Pt2BiCl (P-4m2)

This crystal was derived from Pt2AsCl (P-4m2; itself made from PtS by substitution) by replacing As by Bi.

Method
The geometry is from PBEsol (GPAW, 550 eV cutoff) under symmetry constraints. Values from the machine-learned potential PET-MAD-S 1.6 follow a separate relaxation.

Computing times, on virtual CPUs of a shared server
Method | k-points | One run
PBEsol (GPAW) | 10×10×5 | 70 s on 2 CPUs
SCAN (GPAW) | 10×10×5 | 97 s on 4 CPUs
PET-MAD-S 1.6 | n/a | under 1 s on 1 CPU
One run is the wall time to compute the 4-atom cell from scratch, at fixed geometry with those k-points, plus any analysis of its bands, orbitals and charges, which differs between methods.

A machine-learned potential finds that this structure, once disturbed, distorts and gains at least 22 meV per atom.

Properties
Property | PBEsol | PET-MAD-S 1.6
Formation energy (eV/atom) | 0.117 | 0.066
Volume per atom (Å³) | 23.29 | 24.10
Bulk modulus (GPa) | n/a | 66
Highest TO phonon at Γ (cm⁻¹) | 248 | 234

It has no band gap in PBEsol.

Stability
At 0 K, PBEsol finds no imaginary vibration at the zone centre, though PET-MAD-S 1.6 finds it unstable, with imaginary vibration in a supercell of 16 atoms (down to 47i cm⁻¹). In PBEsol it is unstable against its elements.

Structure
The crystal is tetragonal, P-4m2 (No. 115), with a = 3.584 Å, c = 7.254 Å. Its sites are Cl 1d (0, 0, 1/2); Bi 1a (0, 0, 0); Pt 2g (0, 1/2, 0.257).